Relaxed structures: La2Ir3PtSn4

One point defect at a time was put into La2Ir3PtSn4: La vacancy; Ir vacancy (5-fold site). The perfect cell has 30 atoms. Its lattice was held, and the atoms relaxed.

La2Ir3PtSn4 (P-4m2), relaxed in r2SCAN:
{"group": "P-4m2", "cell": {"a": 4.515, "c": 10.862}, "sites": [["Ir", "1a", 0, 0, 0], ["Ir", "2g", 0, 0.5, 0.3689], ["La", "2g", 0, 0.5, 0.7468], ["Pt", "1b", 0.5, 0.5, 0], ["Sn", "1c", 0.5, 0.5, 0.5], ["Sn", "1d", 0, 0, 0.5], ["Sn", "2g", 0, 0.5, 0.1311]]}

La2Ir3PtSn4 (P-4m2), relaxed in PBEsol:
{"group": "P-4m2", "cell": {"a": 4.468, "c": 10.855}, "sites": [["Ir", "1a", 0, 0, 0], ["Ir", "2g", 0, 0.5, 0.3684], ["La", "2g", 0, 0.5, 0.7465], ["Pt", "1b", 0.5, 0.5, 0], ["Sn", "1c", 0.5, 0.5, 0.5], ["Sn", "1d", 0, 0, 0.5], ["Sn", "2g", 0, 0.5, 0.1322]]}

A neutral La vacancy in La2Ir3PtSn4 (P-4m2), 30-atom cell, relaxed in r2SCAN:
29
Lattice="4.5146 4.5146 0 -9.0292 4.5146 0 0 0 10.862" pbc="T T T"
Ir -4.515 4.515 0.044
Pt -2.257 6.772 0.04
Sn -2.167 4.438 1.412
Sn -6.862 4.591 1.412
Sn 2.257 4.515 1.5
La -4.555 2.311 2.749
La -4.474 6.718 2.749
Ir -6.726 4.472 4.001
Ir -2.303 4.557 4.001
Ir 2.257 4.515 4.065
Sn 0.019 0.043 5.376
Sn 2.214 2.238 5.38
Sn -2.214 2.277 5.38
Sn -0.019 4.472 5.376
Sn -4.515 4.515 5.478
Sn -2.257 6.772 5.467
Ir 0.026 6.742 6.834
Ir -4.54 6.802 6.834
Ir 0 2.257 6.92
La -2.199 4.473 8.119
La 2.257 4.515 8.095
La -6.83 4.557 8.119
Sn -4.556 2.307 9.414
Sn -4.474 6.723 9.414
Sn 0 2.257 9.525
Pt -2.323 2.201 10.843
Ir 0.058 4.58 10.828
Pt -6.706 6.828 10.843
Ir -4.573 8.964 10.828

A neutral La vacancy in La2Ir3PtSn4 (P-4m2), 30-atom cell, relaxed in PBEsol:
29
Lattice="4.4685 4.4685 0 -8.9369 4.4685 0 0 0 10.8553" pbc="T T T"
Ir -4.468 4.468 0.091
Pt -2.234 6.703 0.065
Sn -2.134 4.395 1.444
Sn -6.803 4.542 1.444
Sn 2.234 4.468 1.456
La -4.511 2.301 2.759
La -4.426 6.636 2.759
Ir -6.647 4.435 4.012
Ir -2.289 4.502 4.012
Ir 2.234 4.468 4.013
Sn 0.009 0.055 5.359
Sn -2.187 2.236 5.379
Sn 2.187 2.232 5.379
Sn -0.009 4.413 5.359
Sn -4.468 4.468 5.506
Sn -2.234 6.703 5.469
Ir 0.035 6.645 6.82
Ir -4.504 6.76 6.82
Ir 0 2.234 6.952
La -2.137 4.409 8.1
La -6.8 4.528 8.1
La 2.234 4.468 8.124
Sn -4.547 2.338 9.371
Sn -4.39 6.599 9.371
Sn 0 2.234 9.555
Pt -2.344 2.209 10.818
Ir 0.033 4.581 10.793
Pt -6.593 6.727 10.818
Ir -4.501 8.824 10.793

A neutral Ir vacancy (5-fold site) in La2Ir3PtSn4 (P-4m2), 30-atom cell, relaxed in r2SCAN:
29
Lattice="4.5146 4.5146 0 -9.0292 4.5146 0 0 0 10.862" pbc="T T T"
Ir -4.515 4.515 0.007
Pt -2.257 6.772 0.01
Sn -6.803 4.539 1.413
Sn -2.226 4.491 1.413
Sn 2.257 4.515 1.429
La -4.53 2.277 2.729
La 0 2.257 2.723
La -4.499 6.752 2.729
Ir -6.774 4.513 4.015
Ir -2.256 4.516 4.015
Ir 2.257 4.515 4.044
Sn 0.013 0.039 5.471
Sn 2.216 2.244 5.47
Sn -2.216 2.27 5.47
Sn -4.515 4.515 5.456
Sn -0.013 4.476 5.471
Sn -2.257 6.772 5.461
Ir 0.041 6.736 6.893
Ir -4.555 6.808 6.893
La 2.257 4.515 8.147
La -6.683 4.438 8.152
La -2.346 4.592 8.152
Sn 0 2.257 9.092
Sn 0.061 6.707 9.52
Sn -4.576 6.837 9.52
Ir -0.016 0.148 10.804
Pt -2.093 2.248 10.815
Pt 2.093 2.266 10.815
Ir 0.016 4.367 10.804

A neutral Ir vacancy (5-fold site) in La2Ir3PtSn4 (P-4m2), 30-atom cell, relaxed in PBEsol:
29
Lattice="4.4685 4.4685 0 -8.9369 4.4685 0 0 0 10.8553" pbc="T T T"
Ir -4.468 4.468 0.008
Pt -2.234 6.703 0.013
Sn -2.204 4.444 1.427
Sn -6.733 4.493 1.427
Sn 2.234 4.468 1.412
La -4.476 2.241 2.735
La 0 2.234 2.742
La -4.461 6.696 2.735
Ir -6.72 4.482 4.016
Ir -2.217 4.455 4.016
Ir 2.234 4.468 4.021
Sn -4.468 4.468 5.446
Sn 0.003 0.057 5.504
Sn -2.176 2.238 5.501
Sn 2.176 2.23 5.501
Sn -0.003 4.411 5.504
Sn -2.234 6.703 5.453
Ir -4.504 6.732 6.903
Ir 0.035 6.673 6.903
La -6.596 4.376 8.153
La 2.234 4.468 8.157
La -2.341 4.561 8.153
Sn 0 2.234 8.951
Sn 0.07 6.623 9.518
Sn -4.539 6.782 9.518
Ir -0.009 0.193 10.775
Pt -2.033 2.235 10.781
Pt 2.033 2.233 10.781
Ir 0.009 4.275 10.775
